Monoclinic K2Fe2Ge2O7 from first principles

The starting structure is that of K2Mg2Si2O7 (P-31m), with Mg replaced by Fe, and Si replaced by Ge.

VASP relaxed the atoms and the lattice in PBE+U, with PBE PAW potentials (O, K_sv, Fe_pv, Ge_d), a 520 eV cutoff, Gaussian smearing of 0.05 eV, U = 5.3 eV on Fe d and 5×5×3 k-points along the computed cell's own vectors. r2SCAN was run once at that geometry, with no U, from the same starting spins. The spins are collinear and spin–orbit coupling is left out, so no moment has an orbital part. An atom's moment is the part within a sphere round it, so the atoms' moments needn't add up to the cell's. In a test, such moments on V to Ni lay typically 0.2 to 0.4 μB from measured ordered moments. In a test, a search of spin orders like the one below ended with antiparallel spins for three in four known antiferromagnets, and with parallel ones for seven in eight ferromagnets.

Computing times, on virtual CPUs of a shared Intel Xeon server
Method | k-points | Work | Runs | Total CPU time
PBE+U (VASP) | 5×5×3 | 1 cell of 13 atoms, relaxed | 17 | 6.9 h
r2SCAN (VASP) | 5×5×3 | 1 cell of 13 atoms, fixed geometry | 1 | 45 min
A total includes any relaxation, mostly from another method's geometry, and further runs for band edges, spin states, other properties or references, whose cells and meshes can differ.

The PBE+U formation energy is against the pure elements, each relaxed by the same method but with no U on Fe. It includes the fitted corrections of Wang et al. (2021) that the Materials Project uses: −0.687 eV for each O and −2.256 eV for each Fe. In a test on known compounds, such values lay typically 0.05 eV per atom from measured enthalpies, and over 0.18 in one case of ten. It doesn't show whether the crystal is stable against other compounds.

The crystal is monoclinic (Cm). Its 13-atom cell in POSCAR format:
K2Fe2Ge2O7
1.0
5.3342 0.014 0.0231
-2.655 4.6265 0.0231
0.0301 0.0521 6.9217
O K Fe Ge
7 2 2 2
Direct
0.0318 0.0303 0.4979
0.6736 0.9937 0.1857
0.3277 0.3262 0.1682
0.9952 0.6721 0.1857
0.3163 0.9855 0.8198
0.6705 0.669 0.8088
0.987 0.3148 0.8198
0.3265 0.6593 0.4982
0.6608 0.325 0.4982
0.6704 0.331 0.998
0.3325 0.6689 0.998
0.9968 0.9953 0.7622
0.0035 0.002 0.234

Spin moments in μB, in the same order of atoms:
PBE+U: 0.01 0.04 0.04 0.04 0.04 0.04 0.04 0.00 0.00 3.75 3.75 0.02 0.02
r2SCAN: 0.02 0.06 0.08 0.06 0.07 0.07 0.07 0.00 0.00 3.66 3.66 0.02 0.02

Net spin moment of the 13-atom cell: PBE+U gives 8.00 μB, r2SCAN gives 8.00 μB
Formation energy: PBE+U gives −1.945 eV/atom
Volume: PBE+U gives 13.16 Å³ per atom

In PBE+U the state given has parallel spins, and a gap at the computed k-points. Its spins started with sizes of 5 μB on Fe. The crystal was first relaxed from a start with parallel spins, and two other patterns of signs were then tried at that geometry. The first state was taken further. The nearest other had antiparallel spins that cancel, and lay within 1 meV per atom of Fe of it, above or below. So small a difference leaves the true order open. While the symmetry was kept, the lowest of these states had partly filled d levels and no gap. So it was relaxed again with no symmetry, which lets the d orbitals fill otherwise. That lowered it by 134 meV per atom, and gave the structure and values here. The orders weren't compared again. Any distortions of under 0.02 Å were then averaged out. The crystal started in the space group P-31m and ended in Cm. That change may belong to this one state at 0 K, and need not be seen in a sample.